HfCr6Ge6 (P6/mmm)

The starting structure is that of HfMn6Ge6 (P6/mmm), with Mn replaced by Cr.

Method
VASP relaxed the atoms and the lattice in PBE, with PBE PAW potentials (Cr_pv, Ge_d, Hf_pv), a 520 eV cutoff, Gaussian smearing of 0.1 eV and 6×6×3 k-points along the computed cell's own vectors. The spins are collinear and spin–orbit coupling is left out, so no moment has an orbital part. An atom's moment is the part within a sphere round it, so the atoms' moments needn't add up to the cell's.

Computing times, on virtual CPUs of a shared Intel Xeon server
Method | k-points | Work | Runs | Total CPU time
PBE (VASP) | 6×6×3 | 1 cell of 13 atoms, relaxed | 5 | 3.7 h
A total includes any relaxation, mostly from another method's geometry, and further runs for band edges, spin states, other properties or references, whose cells and meshes can differ.

The PBE formation energy is against the pure elements, each relaxed by the same method, and has no fitted corrections. In a test on known compounds, such values lay typically 0.05 eV per atom from measured enthalpies, and over 0.18 in one case of ten. It doesn't show whether the crystal is stable against other compounds.

Structure
The crystal is hexagonal (P6/mmm). Its 13-atom cell in POSCAR format:
HfCr6Ge6
1.0
5.0444 0 0
-2.5222 4.3686 0
0 0 8.2777
Cr Ge Hf
6 6 1
Direct
0 0.5 0.7519
0 0.5 0.2481
0.5 0.5 0.2481
0.5 0 0.2481
0.5 0.5 0.7519
0.5 0 0.7519
0 0 0.6569
0.3333 0.6667 0
0.6667 0.3333 0.5
0.3333 0.6667 0.5
0 0 0.3431
0.6667 0.3333 0
0 0 0

Spin moments in μB, in the same order of atoms:
PBE: 0.00 0.00 0.00 0.00 0.00 0.00 0.00 0.00 0.00 0.00 0.00 0.00 0.00

Results
Property | Method and value
Net spin moment of the 13-atom cell | PBE gives 0.00 μB
Formation energy | PBE gives −0.164 eV/atom
Volume | PBE gives 14.03 Å³ per atom

In PBE the state given has no atom with a moment of 0.1 μB or more, and no gap or one of under 0.1 eV. Its spins started with sizes of 3 μB on Cr. The crystal was first relaxed from a start with parallel spins, and two other patterns of signs were then tried at that geometry. Both ended with much the same moments as the first. An order that wasn't tried may lie lower. The relaxation kept the symmetry of the atoms and their starting spins. Any distortions of under 0.02 Å were then averaged out.